Relaxed structures: CH4

Hydrostatic pressure was applied to CH4. The atoms and the lattice relaxed at each pressure.

CH4 (I-43m), relaxed in rVV10 (our DFT code) (doubtful: two programs disagree under rVV10):
{"group": "I-43m", "cell": {"a": 4.48}, "sites": [["C", "2a", 0, 0, 0], ["H", "8c", 0.1412, 0.1412, 0.1412]]}

CH4 (I-43m), relaxed in r2SCAN+D3(BJ) (our DFT code) (doubtful: two programs disagree under rVV10):
{"group": "I-43m", "cell": {"a": 4.516}, "sites": [["C", "2a", 0, 0, 0], ["H", "8c", 0.1391, 0.1391, 0.1391]]}

CH4 (I-43m), relaxed in vdW-DF (SIESTA):
{"group": "I-43m", "cell": {"a": 4.732}, "sites": [["C", "2a", 0, 0, 0], ["H", "8c", 0.1367, 0.1367, 0.1367]]}

CH4 (I-43m), at 0.5 GPa, relaxed in HSE06+D3 (VASP) (doubtful: two programs disagree under rVV10):
{"group": "I-43m", "cell": {"a": 4.4}, "sites": [["C", "2a", 0, 0, 0], ["H", "8c", 0.1428, 0.1428, 0.1428]]}

CH4 (I-43m), at 0.5 GPa, relaxed in rVV10 (our DFT code) (doubtful: two programs disagree under rVV10):
{"group": "I-43m", "cell": {"a": 4.361}, "sites": [["C", "2a", 0, 0, 0], ["H", "8c", 0.1449, 0.1449, 0.1449]]}

CH4 (I-43m), at 0.5 GPa, relaxed in r2SCAN+D3(BJ) (our DFT code) (doubtful: two programs disagree under rVV10):
{"group": "I-43m", "cell": {"a": 4.378}, "sites": [["C", "2a", 0, 0, 0], ["H", "8c", 0.1434, 0.1434, 0.1434]]}

CH4 (I-43m), at 0.5 GPa, relaxed in LDA (VASP) (doubtful: the pseudopotential, basis or grid may have caused an error):
{"group": "I-43m", "cell": {"a": 4.15}, "sites": [["C", "2a", 0, 0, 0], ["H", "8c", 0.1533, 0.1533, 0.1533]]}

CH4 (I-43m), at 0.5 GPa, relaxed in vdW-DF (SIESTA):
{"group": "I-43m", "cell": {"a": 4.577}, "sites": [["C", "2a", 0, 0, 0], ["H", "8c", 0.1412, 0.1412, 0.1412]]}

CH4 (I-43m), at 1 GPa, relaxed in HSE06+D3 (VASP) (doubtful: two programs disagree under rVV10):
{"group": "I-43m", "cell": {"a": 4.309}, "sites": [["C", "2a", 0, 0, 0], ["H", "8c", 0.1457, 0.1457, 0.1457]]}

CH4 (I-43m), at 1 GPa, relaxed in rVV10 (our DFT code) (doubtful: two programs disagree under rVV10):
{"group": "I-43m", "cell": {"a": 4.284}, "sites": [["C", "2a", 0, 0, 0], ["H", "8c", 0.1475, 0.1475, 0.1475]]}

CH4 (I-43m), at 1 GPa, relaxed in r2SCAN+D3(BJ) (our DFT code) (doubtful: two programs disagree under rVV10):
{"group": "I-43m", "cell": {"a": 4.293}, "sites": [["C", "2a", 0, 0, 0], ["H", "8c", 0.1461, 0.1461, 0.1461]]}

CH4 (I-43m), at 1 GPa, relaxed in LDA (VASP) (doubtful: the pseudopotential, basis or grid may have caused an error):
{"group": "I-43m", "cell": {"a": 4.098}, "sites": [["C", "2a", 0, 0, 0], ["H", "8c", 0.1551, 0.1551, 0.1551]]}

CH4 (I-43m), at 1 GPa, relaxed in vdW-DF (SIESTA):
{"group": "I-43m", "cell": {"a": 4.471}, "sites": [["C", "2a", 0, 0, 0], ["H", "8c", 0.1443, 0.1443, 0.1443]]}

CH4 (I-43m), at 1.5 GPa, relaxed in HSE06+D3 (VASP) (doubtful: two programs disagree under rVV10):
{"group": "I-43m", "cell": {"a": 4.241}, "sites": [["C", "2a", 0, 0, 0], ["H", "8c", 0.1479, 0.1479, 0.1479]]}

CH4 (I-43m), at 1.5 GPa, relaxed in rVV10 (our DFT code) (doubtful: two programs disagree under rVV10):
{"group": "I-43m", "cell": {"a": 4.226}, "sites": [["C", "2a", 0, 0, 0], ["H", "8c", 0.1494, 0.1494, 0.1494]]}

CH4 (I-43m), at 1.5 GPa, relaxed in r2SCAN+D3(BJ) (our DFT code) (doubtful: two programs disagree under rVV10):
{"group": "I-43m", "cell": {"a": 4.23}, "sites": [["C", "2a", 0, 0, 0], ["H", "8c", 0.1482, 0.1482, 0.1482]]}

CH4 (I-43m), at 1.5 GPa, relaxed in LDA (VASP) (doubtful: the pseudopotential, basis or grid may have caused an error):
{"group": "I-43m", "cell": {"a": 4.058}, "sites": [["C", "2a", 0, 0, 0], ["H", "8c", 0.1566, 0.1566, 0.1566]]}

CH4 (I-43m), at 1.5 GPa, relaxed in vdW-DF (SIESTA):
{"group": "I-43m", "cell": {"a": 4.388}, "sites": [["C", "2a", 0, 0, 0], ["H", "8c", 0.1469, 0.1469, 0.1469]]}
